Crystal record: SrCa2Fe6O12 (P-6)

The starting structure is that of BaCa2In6O12 (P3), with In replaced by Fe, and Ba replaced by Sr.

VASP relaxed the atoms and the lattice in PBE+U, with PBE PAW potentials (O, Ca_pv, Fe_pv, Sr_sv), a 520 eV cutoff, Gaussian smearing of 0.05 eV, U = 5.3 eV on Fe d and 3×3×7 k-points along the computed cell's own vectors. r2SCAN was run once at that geometry, with no U, from the same starting spins. The spins are collinear and spin–orbit coupling is left out, so no moment has an orbital part. An atom's moment is the part within a sphere round it, so the atoms' moments needn't add up to the cell's. In a test, such moments on V to Ni lay typically 0.2 to 0.4 μB from measured ordered moments. In a test, a search of spin orders like the one below ended with antiparallel spins for three in four known antiferromagnets, and with parallel ones for seven in eight ferromagnets.

Computing times, on virtual CPUs of a shared Intel Xeon server
Method | k-points | Work | Runs | Total CPU time
PBE+U (VASP) | 3×3×7 | 1 cell of 21 atoms, relaxed | 6 | 94 min
r2SCAN (VASP) | 3×3×7 | 1 cell of 21 atoms, fixed geometry | 1 | 29 min
A total includes any relaxation, mostly from another method's geometry, and further runs for band edges, spin states, other properties or references, whose cells and meshes can differ.

The PBE+U formation energy is against the pure elements, each relaxed by the same method but with no U on Fe. It includes the fitted corrections of Wang et al. (2021) that the Materials Project uses: −0.687 eV for each O and −2.256 eV for each Fe. In a test on known compounds, such values lay typically 0.05 eV per atom from measured enthalpies, and over 0.18 in one case of ten. It doesn't show whether the crystal is stable against other compounds.

The crystal is hexagonal, P-6 (No. 174), with a = 9.417 Å, c = 3.077 Å. These and the sites are of the conventional cell, and the computed one has 21 atoms.

Element | Site | Position | Spin moment in PBE+U (μB) | Spin moment in r2SCAN (μB)
O | 3k | 0.1252, 0.5999, 1/2 | −0.06 | −0.07
O | 3j | 0.5223, 0.1217, 0 | 0.07 | 0.09
O | 3k | 0.3149, 0.1988, 1/2 | −0.09 | −0.11
O | 3j | 0.1042, 0.2864, 0 | 0.08 | 0.10
Ca | 1f | 2/3, 1/3, 1/2 | 0.03 | 0.03
Ca | 1c | 1/3, 2/3, 0 | −0.03 | −0.03
Fe | 3k | 0.3520, 0.0064, 1/2 | 4.26 | 4.05
Fe | 3j | 0.0039, 0.6525, 0 | −4.26 | −4.06
Sr | 1b | 0, 0, 1/2 | 0.00 | 0.00

Net spin moment of the 21-atom cell: PBE+U gives 0.00 μB, r2SCAN gives 0.00 μB
Formation energy: PBE+U gives −2.163 eV/atom
Volume: PBE+U gives 11.26 Å³ per atom

In PBE+U the state given has antiparallel spins that cancel, and a gap at the computed k-points. Its spins started with sizes of 5 μB on Fe. The crystal was first relaxed from a start with parallel spins, and two other patterns of signs were then tried at that geometry. The lower lay 92 meV per atom of Fe below the first state, so it was relaxed in its turn and is the one given. The first had parallel spins, with a net moment of 30.00 μB for this cell. An order that wasn't tried may lie lower. The relaxation kept the symmetry of the atoms and their starting spins. Any distortions of under 0.02 Å were then averaged out. The crystal started in the space group P3 and ended in P-6. That change may belong to this one state at 0 K, and need not be seen in a sample.